La5YAu4Li2 (I4mm)

This crystal was built from Y3Au2Zn (P4/mmm) by replacing 83.3% of the Y by La in an ordered pattern, then replacing Zn by Li.

Method
We optimised the atoms and lattice with plane-wave r2SCAN in our DFT code, keeping the symmetry. For comparison we relaxed it with the hybrid HSE06 (our DFT code), PBEsol (our DFT code) and the machine-learned potential MACE-MPA-0.

Computing times, on virtual CPUs of a shared AMD EPYC server
Method | k-points | One run
r2SCAN (our DFT code) | 6×6×6 | 2.4 min on 1 CPU
PBEsol (our DFT code) | 6×6×6 | 1.8 min on 1 CPU
OFR2 (VASP) | 6×6×6 | not given
r2SCAN+SOC (our DFT code) | 6×6×6 | 2.6 min on 4 CPUs
HSE06 (our DFT code) | 6×6×6 | 97 s on 12 CPUs
MACE-MPA-0 | n/a | under 1 s on 1 CPU
One run is the wall time to compute the 12-atom cell from scratch, at fixed geometry with those k-points, plus any analysis of its bands, orbitals and charges, which differs between methods.

HSE06 tends to make a metal's bands too wide and its moments too large, so a GGA is often nearer to measurement. The density of states is a broadened average over interpolated bands, and can be 20% or more from the value at the Fermi level itself.

Structure
The crystal is tetragonal (I4mm). Its primitive cell in extended XYZ format, in Å:
12
Lattice="-3.8182 3.8182 0 -3.8182 -3.8182 0 3.8182 0 11.2576" pbc="T T T"
Li -1.909 -1.909 5.522
Li -1.909 1.909 5.522
La 0 0 0.023
La 0 0 11.249
La 0 0 3.603
La 0 0 7.726
La -3.818 0 7.64
Y -3.818 0 3.486
Au -1.909 -1.909 2.061
Au -1.909 1.909 2.061
Au -1.909 -1.909 9.326
Au -1.909 1.909 9.326

Properties
Formation energy (eV/atom): r2SCAN gives −0.555, HSE06 gives −0.530, PBEsol gives −0.476, MACE-MPA-0 gives −0.512
Volume per atom (Å³): r2SCAN gives 27.35, HSE06 gives 27.56, PBEsol gives 26.05, MACE-MPA-0 gives 27.12
Bulk modulus (GPa): PBEsol gives 46, MACE-MPA-0 gives 43
Density of states within 0.4 eV of E_F (states/eV per atom): r2SCAN gives 0.92, HSE06 gives 0.75, PBEsol gives 1.02
Shear modulus (GPa): PBEsol gives 17, MACE-MPA-0 gives 15
Debye temperature from elasticity (K): PBEsol gives 159, MACE-MPA-0 gives 152

It has no band gap in r2SCAN. It has none in HSE06 either.

Stability
At 0 K, r2SCAN finds no imaginary vibration at the zone centre.